Relaxed structures: SnSSe

In SnSSe, every Sn atom was replaced by Ti or Ge. Each began in the structure of SnSSe, and the atoms and the lattice relaxed within its symmetry.

TiSSe (P3m1), relaxed in PBE+D3(BJ):
{"group": "P3m1", "cell": {"a": 3.415, "c": 11.713}, "sites": [["S", "1a", 0, 0, 0.2453], ["S", "1c", "2/3", "1/3", 0.0047], ["Se", "1b", "1/3", "2/3", 0.7601], ["Se", "1c", "2/3", "1/3", 0.4892], ["Ti", "1a", 0, 0, 0.6252], ["Ti", "1b", "1/3", "2/3", 0.1255]]}

TiSSe (P3m1), held on the lattice of SnSSe, relaxed in PBE+D3(BJ):
{"group": "P3m1", "cell": {"a": 3.752, "c": 11.868}, "sites": [["S", "1a", 0, 0, 0.231], ["S", "1c", "2/3", "1/3", 0.018], ["Se", "1b", "1/3", "2/3", 0.7477], ["Se", "1c", "2/3", "1/3", 0.503], ["Ti", "1a", 0, 0, 0.6256], ["Ti", "1b", "1/3", "2/3", 0.1246]]}
